Crystal record: YZr2B6 (P6/mmm)

This crystal was modelled from YNb2B6 (P6/mmm) by replacing Nb by Zr.

How was it computed?
Structure relaxed by r2SCAN in our DFT code. Relaxed separately: PBEsol (our DFT code) and the machine-learned potential MACE-MPA-0.

Computing times, on virtual CPUs of a shared AMD EPYC server
Method | k-points | One run
r2SCAN (our DFT code) | 7×7×9 | 24 s on 1 CPU
PBEsol (our DFT code) | 7×7×9 | 11 s on 1 CPU
OFR2 (VASP) | 7×7×9 | not given
r2SCAN+rVV10 (VASP) | 7×7×9 | not given
HSE06 (our DFT code) | 7×7×9 | 31 s on 4 CPUs
MACE-MPA-0 | n/a | under 1 s on 1 CPU
One run is the wall time to compute the 9-atom cell from scratch, at fixed geometry with those k-points, plus any analysis of its bands, orbitals and charges, which differs between methods.

The resistivity is only the part that phonons cause in a perfect, ordered crystal, by the Boltzmann equation with harmonic phonons and no thermal expansion. In tests, half of 74 compounds measured 1.1 to 2 times r2SCAN's value, or 1.2 to 2.1 times PBEsol's, in part from their defects. A quarter measured more, carbides often several times as much, and a few about a third less than was computed. The mean over directions is the inverse of the mean conductivity, and is near a polycrystal's value. The density of states is a broadened average over interpolated bands, and can be 20% or more from the value at the Fermi level itself.

Where are the atoms?
Hexagonal, P6/mmm (No. 191), with a = 5.563 Å, c = 3.643 Å
B 6k (0, 0.3379, 1/2)
Y 1a (0, 0, 0)
Zr 2c (1/3, 2/3, 0)

What does the calculation predict?
Property | Method and value
Formation energy (eV/atom) | r2SCAN gives −0.911, PBEsol gives −0.920, MACE-MPA-0 gives −0.846
Volume per atom (Å³) | r2SCAN gives 10.85, PBEsol gives 10.60, MACE-MPA-0 gives 10.91
Resistivity from phonons at 300 K (mean over directions), in μΩ cm | r2SCAN gives 7.97, PBEsol gives 7.27
Bulk modulus (GPa) | PBEsol gives 223, MACE-MPA-0 gives 231
Density of states at E_F (states/eV per atom) | r2SCAN gives 0.17, PBEsol gives 0.17

It has no band gap in r2SCAN, and the states at the Fermi level are mainly Zr d, B p and Y d. It has none in HSE06 either.

What is known of its stability?
At 0 K, r2SCAN finds no imaginary vibration in a supercell of 144 atoms.